Magnetic moments of Sr2NiGe2O7 (P21212)

The starting structure is that of Sr2CoGe2O7 (P-421m), with Co replaced by Ni.

VASP relaxed the atoms and the lattice in PBE+U, with PBE PAW potentials (O, Ni_pv, Ge_d, Sr_sv), a 520 eV cutoff, Gaussian smearing of 0.05 eV, U = 6.2 eV on Ni d and 3×3×4 k-points along the computed cell's own vectors. r2SCAN was run once at that geometry, with no U, from the same starting spins. The spins are collinear and spin–orbit coupling is left out, so no moment has an orbital part. An atom's moment is the part within a sphere round it, so the atoms' moments needn't add up to the cell's. In a test, such moments on V to Ni lay typically 0.2 to 0.4 μB from measured ordered moments. In a test, a search of spin orders like the one below ended with antiparallel spins for three in four known antiferromagnets, and with parallel ones for seven in eight ferromagnets.

Computing times, on virtual CPUs of a shared server
Method | k-points | Work | Runs | Total CPU time
PBE+U (VASP) | 3×3×4 | 1 cell of 24 atoms, relaxed | 12 | 8.1 h
r2SCAN (VASP) | 3×3×4 | 1 cell of 24 atoms, fixed geometry | 1 | 90 min
A total includes any relaxation, mostly from another method's geometry, and further runs for band edges, spin states, other properties or references, whose cells and meshes can differ.

The PBE+U formation energy is against the pure elements, each relaxed by the same method but with no U on Ni. It includes the fitted corrections of Wang et al. (2021) that the Materials Project uses: −0.687 eV for each O and −2.541 eV for each Ni. In a test on known compounds, such values lay typically 0.05 eV per atom from measured enthalpies, and over 0.18 in one case of ten. It doesn't show whether the crystal is stable against other compounds.

Net spin moment of the 24-atom cell: PBE+U gives 4.00 μB, r2SCAN gives 4.00 μB
Formation energy: PBE+U gives −2.472 eV/atom
Volume: PBE+U gives 15.34 Å³ per atom

In PBE+U the state given has parallel spins, and a gap at the computed k-points. Its spins started with sizes of 3 μB on Ni. The crystal was first relaxed from a start with parallel spins, and one other pattern of signs was then tried at that geometry. The first state was taken further. The other had antiparallel spins that cancel, and lay 92 meV per atom of Ni above it. An order that wasn't tried may lie lower. While the symmetry was kept, the lowest of these states had partly filled d levels and no gap. So it was relaxed again with no symmetry, which lets the d orbitals fill otherwise. That lowered it by 100 meV per atom, and gave the structure and values here. The orders weren't compared again. Any distortions of under 0.02 Å were then averaged out. The crystal started in the space group P-421m and ended in P21212. That change may belong to this one state at 0 K, and need not be seen in a sample.

The crystal is orthorhombic (P21212). Its 24-atom cell in fractional coordinates:
a, b, c = 8.172, 8.402, 5.362 Å; α, β, γ = 90°, 90°, 90°
O 0.4998 0.9995 0.6819
O 0.9998 0.4995 0.3167
O 0.1425 0.3667 0.7793
O 0.6425 0.1323 0.2193
O 0.8571 0.6323 0.7793
O 0.3571 0.8667 0.2193
O 0.5861 0.3136 0.7033
O 0.0861 0.1854 0.2954
O 0.4135 0.6854 0.7033
O 0.9135 0.8136 0.2954
O 0.6711 0.5802 0.2985
O 0.1711 0.9188 0.7001
O 0.3286 0.4188 0.2985
O 0.8286 0.0802 0.7001
Ni 0.9998 0.9995 0.4734
Ni 0.4998 0.4995 0.5252
Ge 0.1466 0.3614 0.4543
Ge 0.6466 0.1376 0.5444
Ge 0.853 0.6376 0.4543
Ge 0.353 0.8614 0.5444
Sr 0.6594 0.8286 0.0087
Sr 0.1594 0.6704 0.99
Sr 0.3402 0.1704 0.0087
Sr 0.8402 0.3286 0.99

Spin moments in μB, in the same order of atoms:
PBE+U: 0.00 0.00 0.00 0.00 0.00 0.00 0.03 0.03 0.03 0.03 0.03 0.03 0.03 0.03 1.80 1.80 0.00 0.00 0.00 0.00 0.00 0.00 0.00 0.00
r2SCAN: 0.00 0.00 0.00 0.00 0.00 0.00 0.05 0.05 0.05 0.05 0.06 0.06 0.06 0.06 1.69 1.69 0.00 0.00 0.00 0.00 0.00 0.00 0.00 0.00